Relaxed structures from a DFT study of Re on Zr's site in ZrO2 (P21/c)

They can include metastable forms and reference structures, such as a clean host or a free molecule. Learned potentials proposed many of the starting structures, and made any amorphous part.

A periodic cell (O48ReZr23, charge +3), relaxed in r2SCAN:
72
Lattice="6.0144 -5.2253 -5.2696 6.0144 5.2253 -5.2696 3.4302 0 10.5104" pbc="T T T"
O 8.578 0.905 -7.108
Zr 10.234 -0.272 -6.779
Zr 7.389 2.364 -6.393
O 9.056 -1.774 -6.021
O 10.909 1.294 -5.436
O 6.248 -1.265 -5.167
O 11.403 -1.271 -5.167
O 6.347 4.134 -4.98
O 8.01 -3.636 -4.361
O 8.108 1.748 -4.447
Zr 9.85 2.78 -4.215
Zr 9.909 -2.379 -4.135
Zr 12.092 0.224 -3.777
Zr 6.919 0.21 -3.735
O 8.63 -0.936 -3.456
O 5.463 -3.972 -2.887
O 10.508 1.324 -2.794
O 5.352 1.363 -2.73
O 5.786 -1.374 -2.533
O 11.011 -1.355 -2.546
O 5.892 3.961 -2.541
O 7.583 -4.436 -1.924
O 12.835 0.905 -1.871
O 2.505 0.902 -1.785
O 7.679 0.853 -1.833
Zr 9.419 -0.221 -1.555
Zr 14.525 -0.192 -1.583
Zr 4.238 -0.197 -1.523
Zr 6.491 -2.779 -1.107
Zr 6.524 2.385 -1.11
O 8.233 -1.77 -0.855
O 3.057 -1.715 -0.787
O 8.231 3.494 -0.849
O 10.071 1.274 -0.15
O 4.897 1.273 -0.097
O 5.409 -1.279 0.102
O 10.551 -1.268 0.083
O 7.267 -3.518 0.738
O 7.242 1.739 0.792
O 12.414 1.716 0.761
Zr 8.969 -2.381 1.081
Zr 8.979 2.821 1.096
Re 0.909 0.242 1.528
Zr 6.053 0.223 1.514
Zr 11.215 0.214 1.483
O 7.765 -0.888 1.805
O 2.419 -0.803 1.757
O 7.795 4.35 1.799
O 12.93 -0.913 1.851
O 9.613 -3.86 2.512
O 4.433 1.334 2.525
O 9.657 1.33 2.484
O 4.825 -1.337 2.706
O 10.119 -1.334 2.717
O 10.103 3.885 2.789
O 6.797 0.882 3.425
Zr 8.538 -0.19 3.706
Zr 3.41 -0.2 3.786
Zr 5.605 -2.829 4.132
Zr 10.742 -2.793 4.089
Zr 5.65 2.403 4.166
O 7.347 -1.725 4.426
O 7.438 3.484 4.47
O 4.062 1.266 5.147
O 9.227 1.313 5.13
O 9.268 -3.985 5.186
O 4.537 -1.267 5.384
O 6.378 1.751 6.088
Zr 8.066 -2.349 6.313
Zr 8.094 2.814 6.382
Zr 5.184 0.222 6.806
O 6.904 -0.862 7.079

A periodic cell (O48ReZr23, charge +1, atomic moments summing to 1.9 μB), relaxed in r2SCAN:
72
Lattice="6.0144 -5.2253 -5.2696 6.0144 5.2253 -5.2696 3.4302 0 10.5104" pbc="T T T"
O 8.547 0.887 -7.089
Zr 10.251 -0.228 -6.791
Zr 7.346 -2.841 -6.361
Zr 7.357 2.394 -6.376
O 9.065 -1.759 -6.065
O 10.913 1.286 -5.406
O 11.395 -1.271 -5.172
O 6.247 -1.275 -5.146
O 6.314 4.019 -5.107
O 8.105 1.732 -4.459
O 8.072 -3.552 -4.431
Zr 9.823 -2.409 -4.156
Zr 9.812 2.829 -4.187
Zr 12.072 0.214 -3.76
Zr 6.914 0.223 -3.739
O 8.636 -0.888 -3.455
O 5.379 -3.917 -2.786
O 10.505 1.343 -2.776
O 5.348 1.38 -2.742
O 5.889 3.953 -2.559
O 10.979 -1.353 -2.536
O 5.805 -1.344 -2.518
O 7.638 -4.353 -1.947
O 2.522 0.886 -1.821
O 7.676 0.879 -1.83
O 12.84 0.887 -1.848
Zr 14.559 -0.22 -1.555
Zr 4.244 -0.202 -1.525
Zr 9.406 -0.22 -1.546
Zr 6.476 -2.806 -1.111
Zr 6.501 2.402 -1.111
O 3.073 -1.738 -0.819
O 8.216 -1.745 -0.833
O 8.216 3.516 -0.836
O 4.916 1.273 -0.116
O 10.067 1.271 -0.14
O 5.398 -1.272 0.111
O 10.545 -1.272 0.098
O 7.265 -3.529 0.751
O 7.252 1.735 0.788
O 12.396 1.73 0.786
Zr 8.971 -2.391 1.091
Zr 8.981 2.836 1.087
Zr 6.06 0.226 1.511
Zr 11.208 0.215 1.507
Re 0.884 0.224 1.563
O 7.77 -0.896 1.809
O 12.934 -0.892 1.824
O 2.515 -0.837 1.762
O 7.782 4.336 1.811
O 9.622 -3.876 2.527
O 4.472 1.338 2.513
O 9.639 1.34 2.494
O 4.885 -1.337 2.723
O 10.116 -1.344 2.735
O 10.114 3.881 2.738
O 6.808 0.873 3.428
Zr 3.397 -0.205 3.731
Zr 8.546 -0.217 3.719
Zr 5.619 -2.835 4.143
Zr 5.637 2.394 4.153
O 7.365 -1.753 4.431
O 7.391 3.483 4.441
O 4.044 1.266 5.135
O 9.21 1.286 5.128
O 9.252 -4.021 5.234
O 4.538 -1.263 5.365
O 6.384 1.747 6.065
Zr 8.095 -2.379 6.351
Zr 8.123 2.853 6.353
Zr 5.198 0.228 6.782
O 6.92 -0.867 7.064

A periodic cell (O48ReZr23, charge -1), relaxed in r2SCAN:
72
Lattice="6.0144 -5.2253 -5.2696 6.0144 5.2253 -5.2696 3.4302 0 10.5104" pbc="T T T"
O 8.496 0.838 -7.057
Zr 10.267 -0.219 -6.797
Zr 7.334 2.401 -6.377
Zr 7.358 -2.881 -6.34
O 9.068 -1.767 -6.089
O 10.905 1.267 -5.365
O 11.401 -1.273 -5.165
O 6.304 3.938 -5.202
O 6.252 -1.28 -5.148
O 8.09 -3.485 -4.456
O 8.076 1.746 -4.449
Zr 9.776 -2.422 -4.177
Zr 9.788 2.86 -4.173
Re 6.828 -4.998 -3.697
Zr 6.907 0.222 -3.749
Zr 12.046 0.212 -3.748
O 8.652 -0.847 -3.464
O 5.34 1.353 -2.758
O 10.489 1.357 -2.753
O 5.228 -3.898 -2.698
O 5.83 -1.35 -2.527
O 10.971 -1.342 -2.516
O 5.846 3.878 -2.533
O 7.619 -4.344 -1.91
O 2.529 0.854 -1.84
O 7.662 0.871 -1.822
O 12.834 0.892 -1.847
Zr 14.573 -0.219 -1.556
Zr 4.249 -0.228 -1.541
Zr 9.391 -0.222 -1.541
Zr 6.462 -2.845 -1.119
Zr 6.474 2.4 -1.12
O 3.085 -1.772 -0.849
O 8.212 -1.747 -0.831
O 8.204 3.507 -0.833
O 4.916 1.261 -0.132
O 10.053 1.268 -0.135
O 5.397 -1.269 0.106
O 10.534 -1.272 0.112
O 7.256 -3.531 0.768
O 7.245 1.729 0.794
O 12.37 1.735 0.801
Zr 8.964 -2.404 1.09
Zr 8.971 2.841 1.075
Zr 6.05 0.226 1.508
Zr 11.202 0.212 1.53
O 7.762 -0.9 1.804
O 12.908 -0.894 1.823
O 2.567 -0.85 1.764
O 7.768 4.331 1.812
O 9.635 -3.898 2.5
O 4.48 1.345 2.506
O 9.614 1.343 2.493
O 10.094 -1.362 2.739
O 4.917 -1.331 2.73
O 10.118 3.874 2.696
O 6.809 0.879 3.426
Zr 3.357 -0.203 3.683
Zr 8.538 -0.236 3.725
Zr 5.617 -2.834 4.152
Zr 5.633 2.396 4.155
O 7.351 -1.747 4.432
O 7.349 3.522 4.447
O 4.042 1.268 5.121
O 9.19 1.259 5.121
O 9.171 -3.981 5.17
O 4.528 -1.26 5.347
O 6.392 1.748 6.054
Zr 8.157 2.899 6.344
Zr 8.135 -2.435 6.358
Zr 5.22 0.222 6.756
O 6.939 -0.882 7.043

A periodic cell (O48ReZr23, charge -1, atomic moments summing to 1.9 μB), relaxed in r2SCAN:
72
Lattice="6.0144 -5.2253 -5.2696 6.0144 5.2253 -5.2696 3.4302 0 10.5104" pbc="T T T"
O 8.493 0.856 -7.056
Zr 10.256 -0.224 -6.798
Zr 7.322 -2.876 -6.367
Zr 7.336 2.419 -6.366
O 9.052 -1.766 -6.077
O 10.91 1.259 -5.386
O 11.382 -1.286 -5.162
O 6.25 -1.237 -5.156
O 6.264 4.053 -5.147
O 8.052 -3.554 -4.452
O 8.071 1.764 -4.441
Zr 9.748 -2.438 -4.184
Zr 9.826 2.836 -4.173
Zr 6.905 0.231 -3.751
Zr 12.045 0.202 -3.762
O 8.634 -0.865 -3.466
O 10.474 1.337 -2.76
O 5.333 1.351 -2.759
O 5.251 -3.909 -2.732
O 5.824 -1.354 -2.533
O 10.959 -1.354 -2.53
O 5.85 3.851 -2.505
O 12.796 0.871 -1.856
O 7.661 -4.371 -1.792
O 2.517 0.857 -1.842
O 7.654 0.853 -1.813
Zr 14.565 -0.179 -1.553
Zr 4.239 -0.231 -1.546
Zr 9.394 -0.226 -1.545
Zr 6.458 -2.835 -1.131
Zr 6.476 2.379 -1.106
O 3.079 -1.762 -0.836
O 8.219 -1.765 -0.847
O 8.212 3.484 -0.829
O 4.91 1.249 -0.129
O 10.05 1.263 -0.129
O 5.415 -1.279 0.091
O 10.539 -1.269 0.103
O 7.227 -3.497 0.793
O 7.237 1.731 0.807
O 12.376 1.729 0.799
Zr 8.959 -2.405 1.076
Zr 8.959 2.841 1.09
Zr 6.044 0.216 1.508
Zr 11.195 0.217 1.526
Re 0.932 0.141 1.733
O 2.675 -0.886 1.8
O 7.778 -0.882 1.795
O 12.918 -0.892 1.819
O 7.769 4.346 1.796
O 9.652 -3.904 2.437
O 4.471 1.33 2.504
O 9.62 1.347 2.495
O 4.983 -1.353 2.739
O 10.09 -1.36 2.731
O 10.112 3.88 2.719
O 6.811 0.893 3.416
Zr 3.419 -0.24 3.724
Zr 8.531 -0.221 3.722
Zr 5.635 2.403 4.14
Zr 5.626 -2.847 4.154
O 7.307 -1.692 4.442
O 7.362 3.513 4.433
O 9.058 -3.812 4.96
O 4.065 1.264 5.109
O 9.188 1.3 5.118
O 4.523 -1.272 5.36
O 6.397 1.75 6.048
Zr 8.146 -2.438 6.332
Zr 8.136 2.885 6.336
Zr 5.228 0.22 6.751
O 6.935 -0.889 7.05

A periodic cell (O48ReZr23, atomic moments summing to 2.9 μB), relaxed in r2SCAN:
72
Lattice="6.0144 -5.2253 -5.2696 6.0144 5.2253 -5.2696 3.4302 0 10.5104" pbc="T T T"
O 8.531 0.88 -7.068
Zr 10.239 -0.236 -6.783
Zr 7.31 -2.869 -6.373
Zr 7.352 2.42 -6.367
O 9.051 -1.766 -6.051
O 10.922 1.267 -5.411
O 11.381 -1.29 -5.16
O 6.253 -1.232 -5.153
O 6.279 4.083 -5.107
O 8.017 -3.582 -4.421
O 8.098 1.752 -4.446
Zr 9.774 -2.436 -4.16
Zr 9.85 2.81 -4.182
Zr 12.066 0.199 -3.765
Zr 6.912 0.232 -3.741
O 8.631 -0.888 -3.453
O 5.379 -3.941 -2.794
O 10.488 1.328 -2.774
O 5.348 1.371 -2.745
O 5.825 -1.358 -2.526
O 10.967 -1.362 -2.538
O 5.889 3.899 -2.511
O 12.804 0.87 -1.86
O 7.706 -4.352 -1.824
O 2.526 0.873 -1.826
O 7.673 0.866 -1.818
Zr 14.569 -0.172 -1.551
Zr 4.247 -0.222 -1.538
Zr 9.409 -0.222 -1.543
Zr 6.483 -2.819 -1.121
Zr 6.497 2.38 -1.091
O 3.082 -1.748 -0.82
O 8.225 -1.75 -0.834
O 8.224 3.498 -0.824
O 4.912 1.255 -0.114
O 10.064 1.267 -0.131
O 5.415 -1.283 0.1
O 10.552 -1.268 0.101
O 7.244 -3.506 0.78
O 7.252 1.729 0.803
O 12.395 1.725 0.798
Zr 8.973 -2.397 1.083
Zr 8.977 2.839 1.1
Zr 6.059 0.215 1.512
Zr 11.203 0.219 1.517
Re 0.981 0.119 1.732
O 2.659 -0.892 1.806
O 7.784 -0.886 1.807
O 12.932 -0.896 1.838
O 7.78 4.342 1.801
O 9.659 -3.896 2.445
O 4.478 1.322 2.507
O 9.642 1.347 2.5
O 4.967 -1.357 2.738
O 10.105 -1.353 2.734
O 10.118 3.886 2.738
O 6.821 0.895 3.416
Zr 8.543 -0.215 3.726
Zr 3.451 -0.236 3.755
Zr 5.649 2.405 4.143
Zr 5.637 -2.848 4.153
O 7.313 -1.688 4.445
O 7.383 3.511 4.441
O 9.059 -3.805 4.961
O 4.079 1.267 5.12
O 9.206 1.312 5.127
O 4.54 -1.273 5.375
O 6.409 1.75 6.052
Zr 8.141 -2.42 6.325
Zr 8.135 2.873 6.34
Zr 5.235 0.223 6.766
O 6.941 -0.883 7.064

A periodic cell (O48ReZr23, charge +2, atomic moments summing to 1 μB), relaxed in r2SCAN:
72
Lattice="6.0144 -5.2253 -5.2696 6.0144 5.2253 -5.2696 3.4302 0 10.5104" pbc="T T T"
O 8.573 0.908 -7.111
Zr 10.244 -0.25 -6.788
Zr 7.329 -2.81 -6.405
Zr 7.375 2.383 -6.377
O 9.062 -1.764 -6.033
O 10.919 1.288 -5.421
O 6.251 -1.276 -5.157
O 11.403 -1.273 -5.16
O 6.361 4.052 -5.036
O 8.13 1.698 -4.468
O 8.022 -3.598 -4.403
Zr 9.827 2.801 -4.2
Zr 9.889 -2.384 -4.138
Zr 12.092 0.222 -3.764
Zr 6.92 0.211 -3.738
O 8.626 -0.943 -3.441
O 5.438 -3.951 -2.833
O 10.514 1.331 -2.784
O 5.357 1.366 -2.737
O 5.797 -1.364 -2.523
O 11.002 -1.352 -2.537
O 5.874 3.951 -2.538
O 7.619 -4.393 -1.941
O 12.85 0.898 -1.857
O 2.519 0.898 -1.797
O 7.686 0.87 -1.837
Zr 14.555 -0.211 -1.558
Zr 4.246 -0.203 -1.524
Zr 9.415 -0.224 -1.547
Zr 6.483 -2.793 -1.105
Zr 6.514 2.393 -1.113
O 8.225 -1.754 -0.837
O 3.071 -1.726 -0.799
O 8.224 3.508 -0.837
O 4.904 1.274 -0.106
O 10.072 1.272 -0.145
O 5.407 -1.276 0.11
O 10.551 -1.271 0.092
O 7.276 -3.529 0.742
O 7.248 1.735 0.789
O 12.41 1.72 0.768
Zr 8.973 -2.385 1.085
Zr 8.982 2.83 1.095
Zr 6.061 0.225 1.513
Zr 11.213 0.219 1.498
Re 0.924 0.255 1.542
O 2.442 -0.86 1.766
O 7.767 -0.896 1.813
O 12.925 -0.907 1.839
O 7.793 4.34 1.814
O 9.624 -3.866 2.519
O 4.457 1.337 2.517
O 9.649 1.338 2.492
O 4.852 -1.339 2.715
O 10.117 -1.333 2.727
O 10.113 3.884 2.765
O 6.806 0.878 3.427
Zr 8.543 -0.201 3.716
Zr 3.409 -0.208 3.761
Zr 5.617 -2.836 4.139
Zr 5.651 2.397 4.166
O 7.357 -1.737 4.433
O 7.421 3.486 4.461
O 4.057 1.265 5.14
O 9.224 1.297 5.133
O 9.265 -4.005 5.209
O 4.541 -1.265 5.377
O 6.391 1.747 6.077
Zr 8.082 -2.37 6.332
Zr 8.127 2.847 6.375
Zr 5.199 0.228 6.793
O 6.913 -0.872 7.076

A periodic cell (O48ReZr23, charge -1, atomic moments summing to 1.9 μB), relaxed in r2SCAN:
72
Lattice="6.0144 -5.2253 -5.2696 6.0144 5.2253 -5.2696 3.4302 0 10.5104" pbc="T T T"
O 8.518 0.852 -7.05
Zr 10.26 -0.221 -6.788
Zr 7.322 -2.868 -6.358
Zr 7.365 2.438 -6.363
O 9.07 -1.772 -6.055
O 10.929 1.257 -5.396
O 11.399 -1.278 -5.156
O 6.272 -1.224 -5.155
O 6.288 4.068 -5.125
O 8.031 -3.544 -4.357
O 8.108 1.761 -4.441
Zr 9.789 -2.421 -4.16
Zr 9.893 2.791 -4.191
Zr 12.089 0.211 -3.752
Zr 6.924 0.243 -3.747
O 8.653 -0.861 -3.462
O 5.336 -3.912 -2.76
O 10.489 1.323 -2.753
O 5.35 1.379 -2.753
O 10.976 -1.366 -2.534
O 5.831 -1.334 -2.546
O 5.899 3.89 -2.493
O 7.66 0.843 -1.804
O 2.513 0.861 -1.818
O 12.8 0.85 -1.828
O 7.644 -4.328 -1.608
Zr 4.235 -0.215 -1.555
Zr 9.417 -0.219 -1.538
Zr 14.588 -0.171 -1.535
Zr 6.456 -2.775 -1.118
Zr 6.486 2.369 -1.09
O 3.132 -1.797 -0.882
O 8.238 3.44 -0.867
O 8.237 -1.75 -0.842
O 4.907 1.255 -0.117
O 10.066 1.266 -0.124
O 5.428 -1.258 0.083
O 10.565 -1.258 0.102
O 12.39 1.746 0.814
O 7.242 1.755 0.816
O 7.198 -3.419 0.864
Zr 8.977 -2.403 1.079
Zr 8.988 2.842 1.085
Zr 6.065 0.21 1.52
Zr 11.215 0.224 1.523
O 2.767 -0.91 1.694
O 12.944 -0.888 1.831
O 7.83 -0.836 1.783
O 7.806 4.368 1.781
Re 1.048 0.132 1.852
O 9.666 -3.899 2.436
O 4.472 1.324 2.499
O 9.652 1.358 2.499
O 5.053 -1.366 2.718
O 10.117 -1.364 2.738
O 10.133 3.888 2.724
O 6.83 0.897 3.42
Zr 3.339 -0.239 3.645
Zr 8.555 -0.211 3.722
Zr 5.639 -2.826 4.151
Zr 5.643 2.389 4.153
O 7.333 -1.69 4.434
O 7.386 3.51 4.433
O 9.064 -3.782 4.943
O 4.084 1.271 5.109
O 9.215 1.311 5.123
O 4.525 -1.271 5.351
O 6.417 1.756 6.054
Zr 8.157 -2.43 6.329
Zr 8.161 2.899 6.324
Zr 5.225 0.223 6.732
O 6.95 -0.863 7.034

A periodic cell (O96ReZr47, charge +3), relaxed in r2SCAN:
144
Lattice="-4.2916 10.4506 -5.2504 -4.2916 -10.4506 -5.2504 -6.8758 0 10.5295" pbc="T T T"
Re -7.691 0.254 -8.968
O -9.138 1.256 -8.117
O -8.703 -1.243 -7.774
O -7.026 0.803 -7.148
O -6.94 -4.345 -7.036
Zr -10.39 -0.235 -6.731
Zr -8.108 -2.814 -6.314
Zr -8.12 2.451 -6.302
O -6.38 -1.72 -6.073
O -6.379 3.466 -6.061
O -4.543 -3.955 -5.353
O -9.685 1.285 -5.396
O -4.562 1.273 -5.354
O -4.47 -9.214 -5.295
O -4.522 6.553 -5.342
O -9.218 -1.266 -5.122
O -7.344 1.721 -4.452
O -7.364 -3.467 -4.42
O -7.362 6.987 -4.395
Zr -5.679 -7.57 -4.166
Zr -10.791 -2.389 -4.109
Zr -5.628 -2.397 -4.122
Zr -5.635 2.853 -4.118
Zr -5.665 8.053 -4.1
Zr -8.569 -4.99 -3.706
Zr -3.396 -5.008 -3.711
Zr -8.541 0.215 -3.711
Zr -3.41 0.231 -3.715
Zr -8.564 5.45 -3.687
Zr -3.407 5.461 -3.696
O -6.824 -6.07 -3.434
O -11.988 -0.866 -3.397
O -6.806 -0.868 -3.425
O -6.824 4.366 -3.423
O -10.133 -3.871 -2.698
O -4.959 -3.882 -2.716
O -10.12 1.345 -2.731
O -4.97 1.364 -2.718
O -4.973 6.624 -2.694
O -4.53 -6.612 -2.497
O -9.643 -1.334 -2.49
O -4.474 -1.34 -2.484
O -9.653 3.887 -2.479
O -4.493 3.912 -2.49
O -2.639 -4.356 -1.785
O -7.801 -4.337 -1.787
O -12.964 0.898 -1.75
O -7.792 0.881 -1.796
O -2.644 0.891 -1.801
O -7.808 6.111 -1.777
Zr -6.081 -5.426 -1.498
Zr -11.216 -0.198 -1.504
Zr -6.062 -0.214 -1.499
Zr -6.079 5.023 -1.487
Zr -8.971 -2.81 -1.077
Zr -3.819 -2.823 -1.074
Zr -8.971 2.395 -1.086
Zr -3.854 2.411 -1.086
Zr -9.004 7.625 -1.069
O -7.259 -6.943 -0.78
O -12.41 -1.714 -0.76
O -7.244 -1.727 -0.784
O -2.008 -1.748 -0.777
O -7.253 3.493 -0.789
O -2.08 3.478 -0.816
O -7.261 8.724 -0.78
O -10.581 -3.919 -0.069
O -5.386 -3.949 -0.088
O -10.579 1.287 -0.079
O -5.402 1.275 -0.085
O -10.567 6.496 -0.08
O -5.407 6.503 -0.078
O -10.081 -6.47 0.138
O -4.912 -6.493 0.136
O -10.081 -1.251 0.144
O -4.905 -1.265 0.143
O -4.92 3.96 0.137
O -10.083 3.964 0.155
O -8.234 -8.716 0.845
O -8.229 -3.481 0.844
O -3.056 1.729 0.82
O -8.245 1.75 0.848
O -13.394 -3.43 0.881
O -8.238 6.985 0.853
O -13.476 1.594 0.955
Zr -6.508 -7.617 1.126
Zr -11.629 -2.43 1.097
Zr -6.497 -2.385 1.135
Zr -6.501 2.837 1.132
Zr -11.578 2.868 1.162
Zr -9.411 0.227 1.549
Zr -9.398 5.461 1.547
Zr -9.401 -4.997 1.553
Zr -4.269 0.228 1.552
O -7.704 -0.874 1.849
O -13.047 -0.786 1.796
O -7.677 4.367 1.842
O -7.698 -6.117 1.868
O -2.523 -0.873 1.857
O -12.861 4.292 1.875
O -10.981 -3.877 2.541
O -5.854 -3.879 2.548
O -11.046 1.342 2.542
O -5.836 1.346 2.546
O -10.989 6.559 2.547
O -10.641 -1.33 2.744
O -10.512 -6.567 2.762
O -5.363 -1.332 2.777
O -10.497 3.885 2.768
O -5.351 3.889 2.764
O -10.527 9.11 2.836
O -3.473 0.915 3.448
O -8.675 -4.365 3.489
O -8.704 0.861 3.48
O -8.656 6.112 3.483
Zr -12.084 -5.417 3.754
Zr -6.943 -5.445 3.765
Zr -12.064 -0.198 3.814
Zr -6.944 -0.212 3.768
Zr -12.074 5.028 3.772
Zr -6.912 5.009 3.753
Zr -9.866 -8.011 4.128
Zr -9.85 -2.832 4.187
Zr -9.841 2.407 4.192
Zr -4.697 2.405 4.181
Zr -9.807 7.599 4.17
O -8.142 -6.995 4.537
O -8.133 -1.74 4.469
O -8.117 3.49 4.456
O -6.277 1.279 5.175
O -10.928 -6.505 5.4
O -10.934 -1.259 5.402
O -5.806 -1.263 5.419
O -10.952 3.989 5.404
O -10.842 9.369 5.572
O -9.093 -3.497 6.105
O -9.112 1.764 6.106
Zr -7.368 -2.399 6.393
Zr -7.373 2.847 6.369
Zr -5.128 0.224 6.816
O -8.547 -0.859 7.095
O -8.542 4.389 7.082
O -6.719 1.364 7.809
Zr -7.824 -0.19 8.978

A periodic cell (O96ReZr47, charge +1, atomic moments summing to 1.9 μB), relaxed in r2SCAN:
144
Lattice="-4.2916 10.4506 -5.2504 -4.2916 -10.4506 -5.2504 -6.8758 0 10.5295" pbc="T T T"
Re -7.704 0.227 -8.941
O -9.215 1.313 -8.022
O -8.707 -1.275 -7.796
O -6.96 0.872 -7.175
O -6.927 -4.35 -7.049
Zr -10.361 -0.218 -6.764
Zr -8.099 -2.821 -6.344
Zr -8.12 2.422 -6.344
O -6.38 -1.712 -6.076
O -6.378 3.471 -6.076
O -4.538 -3.958 -5.366
O -9.686 1.281 -5.378
O -4.551 1.264 -5.376
O -4.531 6.516 -5.364
O -4.486 -9.248 -5.259
O -9.207 -1.266 -5.145
O -7.339 1.715 -4.473
O -7.355 -3.476 -4.434
O -7.349 6.975 -4.422
Zr -5.639 -7.602 -4.14
Zr -10.786 -2.393 -4.137
Zr -5.622 -2.388 -4.143
Zr -5.626 2.836 -4.144
Zr -5.618 8.076 -4.142
Zr -8.55 -4.998 -3.717
Zr -3.392 -5.005 -3.725
Zr -8.541 0.218 -3.725
Zr -3.39 0.22 -3.722
Zr -8.542 5.452 -3.712
Zr -3.396 5.453 -3.718
O -6.813 -6.087 -3.437
O -11.968 -0.868 -3.429
O -6.807 -0.87 -3.436
O -6.81 4.354 -3.436
O -10.123 -3.876 -2.724
O -4.964 -3.878 -2.732
O -10.114 1.345 -2.734
O -4.957 1.352 -2.734
O -4.963 6.612 -2.722
O -4.502 -6.578 -2.499
O -9.636 -1.339 -2.503
O -4.477 -1.342 -2.501
O -9.643 3.886 -2.493
O -4.484 3.893 -2.501
O -2.64 -4.356 -1.804
O -7.795 -4.344 -1.798
O -12.943 0.878 -1.789
O -7.786 0.883 -1.81
O -2.626 0.873 -1.796
O -7.793 6.102 -1.795
Zr -6.068 -5.432 -1.509
Zr -11.211 -0.212 -1.51
Zr -6.058 -0.215 -1.514
Zr -6.062 5.014 -1.509
Zr -8.977 -2.822 -1.085
Zr -3.816 -2.83 -1.089
Zr -8.974 2.399 -1.088
Zr -3.824 2.396 -1.093
Zr -8.982 7.622 -1.086
O -7.245 -6.958 -0.802
O -2.051 -1.75 -0.808
O -12.389 -1.747 -0.802
O -7.243 -1.733 -0.8
O -7.243 3.492 -0.801
O -2.069 3.464 -0.813
O -7.241 8.712 -0.809
O -5.391 -3.951 -0.101
O -10.564 -3.941 -0.088
O -10.553 1.274 -0.097
O -5.394 1.272 -0.103
O -10.555 6.493 -0.096
O -5.392 6.501 -0.104
O -10.075 -6.487 0.138
O -4.91 -6.494 0.124
O -10.074 -1.263 0.135
O -4.909 -1.266 0.128
O -10.085 3.95 0.141
O -4.912 3.96 0.126
O -8.227 -8.709 0.835
O -13.374 -3.485 0.841
O -8.225 -3.483 0.835
O -8.223 1.743 0.832
O -3.063 1.741 0.828
O -8.227 6.968 0.833
O -13.404 1.674 0.869
Zr -6.496 -7.616 1.117
Zr -11.662 -2.395 1.105
Zr -6.492 -2.391 1.119
Zr -11.651 2.819 1.141
Zr -6.49 2.836 1.119
Zr -9.41 -5.003 1.547
Zr -9.406 0.225 1.538
Zr -4.256 0.223 1.539
Zr -9.408 5.442 1.539
O -7.681 -6.101 1.837
O -7.685 -0.873 1.831
O -2.517 -0.874 1.83
O -12.943 -0.835 1.789
O -12.838 4.339 1.84
O -7.676 4.355 1.829
O -10.986 -3.874 2.53
O -5.833 -3.882 2.53
O -10.996 1.34 2.535
O -5.828 1.346 2.533
O -10.984 6.565 2.533
O -10.576 -1.331 2.747
O -10.498 -6.575 2.772
O -5.351 -1.336 2.757
O -10.505 3.875 2.761
O -5.348 3.887 2.758
O -10.506 9.103 2.777
O -8.665 -4.36 3.474
O -8.669 0.867 3.466
O -3.488 0.888 3.454
O -8.659 6.097 3.463
Zr -6.923 5.011 3.747
Zr -12.068 -5.444 3.753
Zr -6.931 -5.449 3.753
Zr -12.067 -0.204 3.753
Zr -6.928 -0.216 3.752
Zr -12.073 5.013 3.754
Zr -9.836 -8.07 4.187
Zr -9.847 -2.83 4.172
Zr -9.836 2.399 4.176
Zr -4.69 2.402 4.171
Zr -9.827 7.618 4.17
O -8.123 -6.988 4.481
O -8.118 -1.741 4.454
O -8.107 3.486 4.46
O -6.267 1.273 5.17
O -10.931 -6.506 5.403
O -10.93 -1.259 5.386
O -5.786 -1.268 5.39
O -10.936 3.968 5.396
O -10.87 9.243 5.439
O -9.092 -3.485 6.091
O -9.095 1.748 6.099
Zr -7.358 -2.397 6.375
Zr -7.358 2.837 6.384
Zr -5.119 0.221 6.802
O -8.536 -0.872 7.095
O -8.54 4.361 7.088
O -6.706 1.348 7.824
Zr -7.779 -0.223 9.008
